Relaxed structures: VW2Ge3Si3

Films of VW2Ge3Si3 with (110) faces were cut to different thicknesses. Each has the bulk's composition, and bare surfaces. The in-plane lattice was held at the bulk's, and all atoms relaxed.

VW2Ge3Si3 (I4mm), relaxed in PBEsol:
{"group": "I4mm", "cell": {"a": 3.228, "c": 23.963}, "sites": [["Ge", "2a", 0, 0, 0.4417], ["Ge", "2a", 0, 0, 0.5558], ["Ge", "2a", 0, 0, 0.7801], ["Si", "2a", 0, 0, 0.114], ["Si", "2a", 0, 0, 0.2225], ["Si", "2a", 0, 0, 0.8851], ["V", "2a", 0, 0, 0.3335], ["W", "2a", 0, 0, 0.0001], ["W", "2a", 0, 0, 0.6673]]}

The (110) surface of VW2Ge3Si3 (I4mm), 4.6 Å film, relaxed in r2SCAN:
18
Lattice="12.1959 -0.0099 0 -0.858 4.5036 0 0 0 15.2829" pbc="T T F"
Ge 1.467 0.28 6.051
Ge 9.928 4.225 6.059
Ge 4.911 3.269 6.233
W 7.42 3.747 6.531
Si 6.591 1.256 6.59
Si 9.105 1.735 6.578
Si 1.993 2.713 6.678
V 3.985 0.759 6.897
W 11.718 2.233 6.961
W 11.289 4.484 8.322
V 3.556 3.011 8.386
Si 2.422 0.461 8.605
Si 6.162 3.508 8.693
Si 8.676 3.986 8.705
W 7.849 1.495 8.752
Ge 5.34 1.017 9.05
Ge 10.357 1.973 9.224
Ge 1.038 2.531 9.232

The (110) surface of VW2Ge3Si3 (I4mm), 4.6 Å film, relaxed in PBEsol:
18
Lattice="12.1971 -0.0001 0 -0.8545 4.485 0 0 0 15.2829" pbc="T T F"
Ge 1.461 0.278 6.092
Ge 9.935 4.217 6.087
Ge 4.88 3.254 6.257
W 7.414 3.737 6.537
Si 6.583 1.254 6.584
Si 9.113 1.736 6.59
Si 2.041 2.713 6.634
V 3.978 0.758 6.873
W 11.734 2.236 6.955
W 11.307 4.478 8.327
V 3.551 3 8.41
Si 2.468 0.47 8.648
W 7.842 1.494 8.745
Si 6.156 3.497 8.698
Si 8.686 3.979 8.693
Ge 5.307 1.011 9.026
Ge 10.363 1.974 9.196
Ge 1.034 2.521 9.191

The (110) surface of VW2Ge3Si3 (I4mm), 6.8 Å film, relaxed in r2SCAN:
27
Lattice="12.1959 -0.0099 0 -0.858 4.5036 0 0 0 17.5658" pbc="T T F"
Ge 10.07 4.252 6.314
Ge 1.333 0.254 6.367
Si 9.012 1.717 6.401
Ge 4.729 3.234 6.403
Si 6.598 1.257 6.465
V 3.917 0.746 6.629
W 11.754 2.239 6.643
Si 2.285 2.769 6.557
W 7.405 3.744 6.677
W 0.008 0.002 8.783
Si 2.705 0.515 8.783
Ge 5.192 0.989 8.783
W 7.826 1.491 8.783
Ge 10.419 1.985 8.783
Ge 0.929 2.511 8.783
V 3.517 3.004 8.783
Si 6.107 3.497 8.783
Si 8.683 3.988 8.783
V 3.917 0.746 10.937
W 11.754 2.239 10.922
W 7.405 3.744 10.889
Si 2.285 2.769 11.009
Si 6.598 1.257 11.101
Ge 1.333 0.254 11.199
Si 9.012 1.717 11.165
Ge 4.729 3.234 11.163
Ge 10.07 4.252 11.252

The (110) surface of VW2Ge3Si3 (I4mm), 6.8 Å film, relaxed in PBEsol:
27
Lattice="12.1971 -0.0001 0 -0.8545 4.485 0 0 0 17.5658" pbc="T T F"
Ge 10.066 4.242 6.323
Ge 1.341 0.255 6.379
Si 9.028 1.72 6.411
Ge 4.737 3.226 6.413
Si 6.592 1.256 6.477
V 3.918 0.746 6.632
W 11.758 2.24 6.65
Si 2.28 2.758 6.563
W 7.41 3.736 6.684
W 0.009 0.002 8.783
Si 2.706 0.516 8.783
Ge 5.187 0.988 8.783
W 7.827 1.491 8.783
Ge 10.42 1.985 8.783
Ge 0.933 2.502 8.783
V 3.519 2.994 8.783
Si 6.1 3.486 8.783
Si 8.695 3.98 8.783
V 3.918 0.746 10.933
W 11.758 2.24 10.916
W 7.41 3.736 10.882
Si 2.28 2.758 11.002
Si 6.592 1.256 11.089
Ge 1.341 0.255 11.186
Si 9.028 1.72 11.155
Ge 4.737 3.226 11.153
Ge 10.066 4.242 11.243

The (110) surface of VW2Ge3Si3 (I4mm), 9.1 Å film, relaxed in r2SCAN:
36
Lattice="12.1959 -0.0099 0 -0.858 4.5036 0 0 0 19.8487" pbc="T T F"
Ge 1.35 0.257 6.325
Ge 10.079 4.254 6.266
Si 8.996 1.714 6.439
Ge 4.735 3.236 6.412
Si 6.592 1.256 6.485
V 3.928 0.748 6.593
W -0.425 2.253 6.584
Si 2.28 2.768 6.588
W 7.389 3.741 6.645
W 12.194 -0.01 8.729
Si 2.698 0.514 8.746
Si 8.676 3.987 8.737
Ge 5.187 0.988 8.774
W 7.83 1.492 8.822
Ge 10.439 1.989 8.753
Ge 0.923 2.509 8.787
V 3.496 3 8.803
Si 6.104 3.497 8.771
V 3.925 0.748 11.045
W 7.401 3.744 11.027
Ge 1.352 0.258 11.062
Si 6.533 1.245 11.077
Si 9.105 1.735 11.112
W 11.765 2.242 11.12
Si 2.269 2.766 11.103
Ge 4.758 3.24 11.075
Ge 10.01 4.241 11.096
W 7.818 1.489 13.204
W 0.004 0.001 13.264
Si 2.709 0.516 13.26
V 3.499 3 13.256
Ge 5.164 0.984 13.437
Si 6.163 3.508 13.364
Si 8.567 3.966 13.41
Ge 0.921 2.509 13.523
Ge 10.508 2.002 13.583

The (110) surface of VW2Ge3Si3 (I4mm), 9.1 Å film, relaxed in PBEsol:
36
Lattice="12.1971 -0.0001 0 -0.8545 4.485 0 0 0 19.8487" pbc="T T F"
Ge 10.069 4.242 6.282
Ge 1.353 0.258 6.35
Ge 4.735 3.226 6.412
Si 6.59 1.256 6.506
Si 9.018 1.718 6.452
V 3.93 0.749 6.618
W -0.426 2.243 6.598
Si 2.279 2.758 6.584
W 7.395 3.733 6.65
W 12.195 0 8.741
Si 8.686 3.979 8.738
Si 2.695 0.514 8.755
Ge 5.188 0.988 8.78
W 7.834 1.493 8.832
Ge 10.44 1.989 8.761
Ge 0.928 2.501 8.792
V 3.499 2.991 8.802
Si 6.101 3.486 8.771
V 3.927 0.748 11.047
W 7.407 3.735 11.017
Ge 1.355 0.258 11.057
Si 6.528 1.244 11.077
Si 9.113 1.736 11.111
W 11.768 2.242 11.108
Si 2.268 2.756 11.094
Ge 4.761 3.231 11.068
Ge 10.013 4.232 11.087
W 7.822 1.49 13.199
V 3.503 2.991 13.231
W 0.002 0 13.251
Si 2.707 0.516 13.265
Si 6.163 3.498 13.343
Ge 5.162 0.983 13.437
Si 8.591 3.961 13.396
Ge 0.926 2.5 13.499
Ge 10.496 2 13.566
